Crystal record: RbKNaP (P63mc)

RbKNaP was modelled from RbKNaSb (P-3m1) by relaxing it anew from a structure of space group P63mc, then replacing Sb by P.

Method
r2SCAN: meta-GGA DFT (VASP), gave the structure
HSE06: hybrid DFT (our DFT code), at the r2SCAN geometry
PBEsol: plane-wave DFT (GPAW), relaxed for itself
PET-MAD-S 1.6: machine-learned potential, relaxed for itself

Computing times, on virtual CPUs of a shared Intel Xeon server
Method | k-points | One run
r2SCAN (VASP) | 5×5×2 | not given
PBEsol (GPAW) | 5×5×2 | 2.3 min on 2 CPUs
rSCAN (GPAW) | 5×5×2 | 9 min on 8 CPUs
HSE06 (our DFT code) | 3×3×1 | not given
HSEsol (our DFT code) | 3×3×1 | not given
PET-MAD-S 1.6 | n/a | under 1 s on 1 CPU
One run is the wall time to compute the 8-atom cell from scratch, at fixed geometry with those k-points, plus any analysis of its bands, orbitals and charges, which differs between methods.

The formation energy's elemental references include orthorhombic P. Optical values are for the mean permittivity over polarisations, from direct transitions, broadened by 0.1 eV or more, and lack excitons, local fields and phonons. They have a k-mesh of their own (8×8×4), which can leave them a few per cent off. For HSE06 they come from the transitions of r2SCAN, all moved by the difference between the direct gaps, which can jump by a few tenths of an eV where that gap changes its k-point or its bands. The onset of absorption is not the band gap. In tests on known crystals, it was typically 23% too low in PBEsol and 8% too low in r2SCAN, but 9% too high with the hybrid HSE06. In tests on transparent crystals, the index at 589 nm was typically 11% too high in PBEsol and 6% too high in r2SCAN, and 3 or 4% off with the hybrid HSE06. In tests on known crystals, the index and extinction at 193 nm were typically 0.1 off, and at times 0.6. A method whose gap is too narrow can find absorption in a crystal that is really transparent at that wavelength.

Structure
The crystal is hexagonal (P63mc). Its primitive cell in fractional coordinates:
a, b, c = 5.244, 5.244, 10.795 Å; α, β, γ = 90°, 90°, 120°
Na 0 0 0.1687
Na 0 0 0.6687
K 0.3333 0.6667 0.3252
K 0.6667 0.3333 0.8252
Rb 0.3333 0.6667 0.001
Rb 0.6667 0.3333 0.501
P 0.3333 0.6667 0.6687
P 0.6667 0.3333 0.1687

Stability
At 0 K, PBEsol finds no imaginary vibration at the zone centre.

Properties
Property | r2SCAN | HSE06 | PBEsol | PET-MAD-S 1.6
Band gap (eV) | 0.71 | 0.91 | 0.35 | n/a
Formation energy (eV/atom) | −0.376 | n/a | −0.259 | −0.383
Volume per atom (Å³) | 32.14 | n/a | 31.41 | 32.50
Onset of strong absorption (10 per μm), in eV | 1.93 | 2.11 | 1.68 | n/a
Reflectance at 589 nm (%) | 33.2 | 27.2 | 38.4 | n/a
Refractive index at 589 nm | 3.36 | 3.11 | 2.82 | n/a
Extinction coefficient at 193 nm | 0.89 | 1.05 | 0.68 | n/a
Bulk modulus (GPa) | n/a | n/a | 17 | 16

In r2SCAN the gap is direct; the valence edge is mainly P p; the conduction edge is mainly P s and Na s. Local-orbital rev-vdW-DF2 in the program CP2K has no result, as it failed a test of convergence.